Relaxed structures: CsK2CdF5

One point defect at a time was put into CsK2CdF5: F vacancy (next to 2 Cd); F vacancy (next to 1 Cd); K interstitial. The perfect cell has 36 atoms. Its lattice was held, and the atoms relaxed.

A neutral F vacancy (next to 2 Cd) in CsK2CdF5 (Immm), 36-atom cell, spin-polarized, relaxed in r2SCAN:
{"group": "Fmmm", "cell": {"a": 8.733, "b": 12.834, "c": 24.989}, "sites": [["Cd", "8c", 0, 0.25, 0.25], ["Cd", "8g", 0.2253, 0, 0.5], ["Cs", "8d", 0.25, 0, 0.25], ["Cs", "8h", 0, 0.2376, 0], ["F", "4a", 0, 0, 0], ["F", "8f", 0.25, 0.25, 0.25], ["F", "16m", 0, 0.1321, 0.315], ["F", "16m", 0, 0.1339, 0.1831], ["F", "32p", 0.2442, 0.1166, 0.4336], ["K", "8i", 0, 0, 0.1047], ["K", "8i", 0, 0, 0.3903], ["K", "16j", 0.25, 0.25, 0.1435]]}

A neutral F vacancy (next to 2 Cd) in CsK2CdF5 (Immm), 36-atom cell, spin-polarized, relaxed in PBEsol:
{"group": "Fmmm", "cell": {"a": 8.727, "b": 12.758, "c": 24.952}, "sites": [["Cd", "8c", 0, 0.25, 0.25], ["Cd", "8g", 0.2259, 0, 0.5], ["Cs", "8d", 0.25, 0, 0.25], ["Cs", "8h", 0, 0.2377, 0], ["F", "4a", 0, 0, 0], ["F", "8f", 0.25, 0.25, 0.25], ["F", "16m", 0, 0.131, 0.3147], ["F", "16m", 0, 0.1335, 0.1829], ["F", "32p", 0.2431, 0.1174, 0.4337], ["K", "8i", 0, 0, 0.1046], ["K", "8i", 0, 0, 0.3905], ["K", "16j", 0.25, 0.25, 0.1436]]}

A neutral F vacancy (next to 1 Cd) in CsK2CdF5 (Immm), 36-atom cell, spin-polarized, relaxed in r2SCAN:
35
Lattice="4.3665 6.4169 0 -4.3665 6.4169 0 -4.3665 0 12.4947" pbc="T T T"
F 0.019 3.138 0.001
Cd -2.183 9.619 0.031
F -0.019 9.555 0.001
Cs 0.138 6.544 0.12
Cs 4.229 6.544 0.12
F 2.183 4.772 1.637
F 2.183 8.247 1.555
F -2.183 4.763 1.735
F -2.183 8.17 1.715
K -0.07 3.228 2.635
K 0.07 9.645 2.635
K -2.183 6.458 3.609
K 2.183 6.47 3.565
F -4.35 4.886 4.612
F -0.016 4.886 4.612
F -4.399 7.896 4.599
F 0.032 7.896 4.599
Cs -2.183 3.18 6.204
Cd -4.368 6.374 6.248
Cd 0.002 6.374 6.248
Cs -2.183 9.595 6.215
F -2.183 12.759 6.232
F -2.183 6.418 6.283
F -4.396 4.884 7.936
F 0.029 4.884 7.936
F -4.441 7.869 7.886
F 0.075 7.869 7.886
K -6.55 6.37 8.883
K -2.183 6.398 8.927
K -4.232 3.088 9.822
K -4.501 9.505 9.822
F -2.183 8.191 10.748
F -2.183 4.667 10.832
F -6.55 8.043 10.866
Cd -6.55 3.522 12.315

A neutral F vacancy (next to 1 Cd) in CsK2CdF5 (Immm), 36-atom cell, spin-polarized, relaxed in PBEsol:
35
Lattice="4.3635 6.3791 0 -4.3635 6.3791 0 -4.3635 0 12.4759" pbc="T T T"
Cd -2.182 9.56 0.033
Cs 0.148 6.507 0.107
Cs 4.216 6.507 0.107
F 2.182 4.773 1.618
F 2.182 8.173 1.551
F -2.182 4.743 1.739
F -2.182 8.13 1.729
K -0.074 3.208 2.632
K 0.074 9.587 2.632
K -2.182 6.422 3.609
K 2.182 6.428 3.564
F -4.322 4.833 4.623
F -0.041 4.833 4.623
F -4.413 7.847 4.587
F 0.049 7.847 4.587
Cs -2.182 3.157 6.189
Cd -4.366 6.335 6.24
Cd 0.002 6.335 6.24
Cs -2.182 9.545 6.214
F -2.182 12.633 6.211
F -2.182 6.427 6.283
F -4.389 4.865 7.941
F 0.026 4.865 7.941
F -4.47 7.847 7.858
F 0.107 7.847 7.858
K -6.545 6.342 8.856
K -2.182 6.357 8.912
K -4.225 3.072 9.808
K -4.502 9.451 9.808
F -2.182 8.156 10.707
F -2.182 4.65 10.817
F -6.545 7.977 10.85
Cd -6.545 3.482 12.318
F -4.342 3.108 12.472
F -4.384 9.488 12.472

A neutral K interstitial in CsK2CdF5 (Immm), 36-atom cell, relaxed in r2SCAN:
37
Lattice="4.3665 6.4169 0 -4.3665 6.4169 0 -4.3665 0 12.4947" pbc="T T T"
Cs -4.366 6.43 1.295
F -1.966 8.122 1.648
F 1.966 8.122 1.648
F -1.972 4.726 1.65
F 1.972 4.726 1.65
K 0 3.327 2.622
K 0 9.527 2.621
K -1.925 6.426 3.624
K 1.925 6.426 3.624
F -4.366 4.981 4.301
F -4.366 7.875 4.306
F 0 4.89 4.716
F 0 7.963 4.718
Cd -4.366 6.424 5.99
Cs -2.182 3.216 6.186
F -2.183 6.425 6.198
F 2.183 6.425 6.198
Cs -2.185 9.633 6.186
Cd 0 6.424 6.408
F -4.366 4.88 7.692
F -4.366 7.966 7.694
F 0 5.007 8.15
F 0 7.831 8.157
K -6.243 6.423 8.75
K -2.49 6.423 8.75
K -4.366 3.334 9.804
K -4.366 9.506 9.803
K 0 6.412 10.494
F -6.506 4.762 10.715
F -2.227 4.762 10.715
F -6.508 8.078 10.723
F -2.225 8.078 10.723
F -4.366 2.766 12.444
Cd -2.181 3.216 12.427
Cs -4.366 6.419 12.438
Cd -2.186 9.633 12.427
F -4.366 10.107 12.436

A neutral K interstitial in CsK2CdF5 (Immm), 36-atom cell, relaxed in PBEsol:
37
Lattice="4.3635 6.3791 0 -4.3635 6.3791 0 -4.3635 0 12.4759" pbc="T T T"
Cs -4.363 6.391 1.338
F -1.953 4.712 1.633
F 1.953 4.712 1.633
F -1.95 8.063 1.634
F 1.95 8.063 1.634
K 0 3.32 2.608
K 0 9.459 2.609
K -1.908 6.389 3.624
K 1.908 6.389 3.624
F -4.363 4.96 4.257
F -4.363 7.843 4.285
F 0 4.848 4.714
F 0 7.934 4.72
Cd -4.363 6.385 5.966
Cs -2.174 3.197 6.177
F -2.181 6.385 6.187
F 2.181 6.385 6.187
Cs -2.189 9.576 6.177
Cd 0 6.388 6.416
F -4.363 4.835 7.669
F -4.363 7.931 7.675
F 0 4.972 8.16
F 0 7.781 8.176
K -6.232 6.384 8.731
K -2.495 6.384 8.731
K -4.363 3.323 9.789
K -4.363 9.44 9.789
K 0 6.372 10.518
F -6.463 4.737 10.702
F -2.264 4.737 10.702
F -6.461 8.025 10.711
F -2.266 8.025 10.711
F -4.363 2.685 12.415
Cd -2.18 3.197 12.405
Cs -4.363 6.383 12.417
Cd -2.184 9.576 12.405
F -4.363 10.106 12.409
